Relaxed structures: Pd8SnSb2

Films of Pd8SnSb2 were cut with (100) or (110) faces. Each has the bulk's composition, and bare surfaces. Indices refer to the conventional cell of the ordered crystal (C2/m). The in-plane lattice was held at the bulk's, and all atoms relaxed.

Pd8SnSb2 (C2/m), relaxed in PBEsol:
{"group": "C2/m", "cell": {"a": 14.677, "b": 4.093, "c": 6.345, "beta": 109.7}, "sites": [["Pd", "4i", 0.0334, 0.5, 0.7486], ["Pd", "4i", 0.089, 0, 0.454], ["Pd", "4i", 0.1597, 0.5, 0.2273], ["Pd", "4i", 0.1735, 0, 0.9288], ["Sb", "4i", 0.1978, 0.5, 0.6673], ["Sn", "2a", 0, 0, 0]]}

The (100) surface of Pd8SnSb2 (C2/m), 13.8 Å film, relaxed in r2SCAN:
22
Lattice="4.1583 0 0 0 6.418 0 0 0 25.3758" pbc="T T F"
Sb 0 5.652 6.52
Pd 2.079 1.024 6.884
Pd 0 2.988 7.264
Pd 2.079 4.895 8.013
Pd 0 0.611 8.786
Sn 2.079 2.456 9.167
Pd 0 4.245 9.731
Pd 2.079 0.024 10.465
Pd 0 1.799 11.471
Pd 2.079 3.801 11.611
Sb 0 5.596 11.953
Sb 2.079 1.913 13.423
Pd 0 3.709 13.765
Pd 2.079 5.71 13.905
Pd 0 1.067 14.911
Pd 2.079 3.264 15.645
Sn 0 5.053 16.209
Pd 2.079 0.48 16.59
Pd 0 2.614 17.363
Pd 2.079 4.521 18.112
Pd 0 0.067 18.492
Sb 2.079 1.857 18.856

The (100) surface of Pd8SnSb2 (C2/m), 13.8 Å film, relaxed in PBEsol:
22
Lattice="4.0935 0 0 0 6.3452 0 0 0 25.3758" pbc="T T F"
Sb 0 5.65 6.491
Pd 2.047 1.094 6.879
Pd 0 3.024 7.283
Pd 2.047 4.919 8.026
Pd 0 0.644 8.773
Sn 2.047 2.485 9.185
Pd 0 4.283 9.753
Pd 2.047 0.046 10.466
Pd 0 1.828 11.408
Pd 2.047 3.793 11.63
Sb 0 5.581 12.011
Sb 2.047 1.843 13.365
Pd 0 3.631 13.746
Pd 2.047 5.596 13.968
Pd 0 1.033 14.91
Pd 2.047 3.141 15.623
Sn 0 4.939 16.191
Pd 2.047 0.435 16.603
Pd 0 2.505 17.35
Pd 2.047 4.4 18.092
Pd 0 6.33 18.497
Sb 2.047 1.774 18.885

The (110) surface of Pd8SnSb2 (C2/m), 7.8 Å film, relaxed in r2SCAN:
22
Lattice="6.418 -0.0483 0 -2.5578 7.2425 0 0 0 20.5878" pbc="T T F"
Pd 1.662 0.068 6.55
Sb 0.533 5.15 7.066
Pd 3.034 5.547 7.556
Pd 1.735 2.769 7.719
Pd 5.215 3.311 7.878
Sn -0.207 0.913 8.144
Pd 3.635 0.465 8.42
Pd -1.07 5.984 9.014
Sb 3.319 3.877 9.586
Pd 0.783 4.178 10.104
Pd 1.441 1.439 10.18
Pd 4.95 2.01 10.408
Pd 3.05 6.514 10.484
Sb 0.514 6.814 11.002
Pd -1.514 4.756 11.574
Pd 2.757 2.984 12.168
Sn 0.18 2.584 12.444
Pd 1.176 0.138 12.709
Pd 4.656 0.68 12.869
Pd 0.8 5.145 13.032
Sb 3.301 5.542 13.522
Pd 4.729 3.381 14.038

The (110) surface of Pd8SnSb2 (C2/m), 7.8 Å film, relaxed in PBEsol:
22
Lattice="6.3452 0.0001 0 -2.4745 7.2056 0 0 0 20.5878" pbc="T T F"
Pd 1.654 0.057 6.6
Sb 0.606 5.099 7.107
Pd 3.11 5.619 7.505
Pd 1.828 2.759 7.74
Pd 5.098 3.378 7.888
Sn -0.164 0.989 8.196
Pd 3.634 0.457 8.409
Pd -0.988 5.955 9.023
Sb 3.228 4.06 9.618
Pd 0.665 3.991 10.055
Pd 1.595 1.408 10.189
Pd 4.75 2.081 10.399
Pd 3.206 6.704 10.533
Sb 0.642 6.635 10.97
Pd -1.487 4.739 11.565
Pd 2.711 3.032 12.179
Sn 0.164 2.499 12.391
Pd 1.247 0.11 12.7
Pd 4.517 0.729 12.848
Pd 0.761 5.075 13.083
Sb 3.265 5.596 13.481
Pd 4.692 3.432 13.987
